Zr6CdAg (Pm-3)

Zr6CdAg was modelled from Zr6AuAg (Pm-3) by replacing Au by Cd.

We optimised the atoms and lattice with plane-wave r2SCAN in our DFT code, keeping the symmetry. For comparison we relaxed it with the hybrid HSE06 (our DFT code) and PBEsol (our DFT code).

Computing times, on virtual CPUs of a shared Intel Xeon server
Method | k-points | One run
r2SCAN (our DFT code) | 7×7×7 | 71 s on 1 CPU
PBEsol (our DFT code) | 7×7×7 | 37 s on 1 CPU
MS1 (VASP) | 7×7×7 | not given
r2SCAN+SOC (our DFT code) | 7×7×7 | 74 s on 2 CPUs
HSE06 (our DFT code) | 6×6×6 | 92 s on 6 CPUs
One run is the wall time to compute the 8-atom cell from scratch, at fixed geometry with those k-points, plus any analysis of its bands, orbitals and charges, which differs between methods.

The resistivity is only the part that phonons cause in a perfect, ordered crystal, by the Boltzmann equation with harmonic phonons and no thermal expansion. In tests, half of 74 compounds measured 1.1 to 2 times r2SCAN's value, or 1.2 to 2.1 times PBEsol's, in part from their defects. A quarter measured more, carbides often several times as much, and a few about a third less than was computed. With a mean free path under about 3 nm a real metal's resistivity begins to saturate. That is left out, and may be why PBEsol puts titanium's and vanadium's about 25% high. Vanadium's is 60% high in r2SCAN, which makes its coupling too strong. HSE06 tends to make a metal's bands too wide and its moments too large, so a GGA is often nearer to measurement. The density of states is a broadened average over interpolated bands, and can be 20% or more from the value at the Fermi level itself.

Cubic, Pm-3 (No. 200), with a = 5.579 Å
Zr 6f (0, 1/2, 0.248)
Ag 1a (0, 0, 0)
Cd 1b (1/2, 1/2, 1/2)

Formation energy (eV/atom): r2SCAN gives −0.060, HSE06 gives −0.018, PBEsol gives −0.096
Volume per atom (Å³): r2SCAN gives 21.71, HSE06 gives 21.79, PBEsol gives 20.90
Resistivity from phonons at 300 K (mean over directions), in μΩ cm: r2SCAN gives 55.5, PBEsol gives 55.6
Bulk modulus (GPa): PBEsol gives 108
Density of states at E_F (states/eV per atom): r2SCAN gives 1.09, HSE06 gives 0.82, PBEsol gives 1.14
Shear modulus (GPa): PBEsol gives 50

It has no band gap in r2SCAN, and the states at the Fermi level are mainly Zr d. It has none in HSE06 either.

At 0 K, r2SCAN finds no imaginary vibration in a supercell of 64 atoms.